VMoN2 (Pmma)

The starting structure is that of MoN (P6_3/mmc), with 1/2 of the Mo replaced by V in one ordered arrangement.

VASP relaxed the cell in r2SCAN, with PBE PAW potentials (N, V_sv, Mo_sv), a 520 eV cutoff, Gaussian smearing of 0.1 eV. A copy was also relaxed with PBEsol (VASP), the machine-learned potential PET-MAD-S 1.6 and TPSS (VASP).

Computing times, on virtual CPUs of a shared Intel Xeon server
Method | k-points | One run
r2SCAN (VASP) | 7×13×8 | not given
r2SCAN (GPAW) | 7×13×8 | 7.6 min on 8 CPUs
PBEsol (VASP) | 7×13×8 | not given
TPSS (VASP) | 7×13×8 | not given
PET-MAD-S 1.6 | n/a | under 1 s on 1 CPU
One run is the wall time to compute the 8-atom cell from scratch, at fixed geometry with those k-points, plus any analysis of its bands, orbitals and charges, which differs between methods.

The density of states is a broadened average over interpolated bands, and can be 20% or more from the value at the Fermi level itself.

The crystal is orthorhombic (Pmma). Its primitive cell in POSCAR format:
VMoN2
1.0
5.4823 0 0
0 2.8063 0
0 0 4.8575
N V Mo
4 2 2
Direct
0.75 0 0.6574
0.25 0.5 0.8225
0.75 0.5 0.1775
0.25 0 0.3426
0 0.5 0.5
0.5 0.5 0.5
0 0 0
0.5 0 0

At 0 K, PBEsol finds no imaginary vibration at the zone centre, though PET-MAD-S 1.6 finds it unstable, with imaginary vibration at the zone centre (down to 223i cm⁻¹).

Method | Formation energy (eV/atom) | Bulk modulus (GPa) | Density of states within 0.4 eV of E_F (states/eV per atom) | Shear modulus (GPa)
r2SCAN | −0.873 | n/a | 0.47 | n/a
PBEsol | −0.953 | 364 | 0.47 | 231
PET-MAD-S 1.6 | −0.861 | 293 | n/a | 190
TPSS | −0.765 | n/a | 0.49 | n/a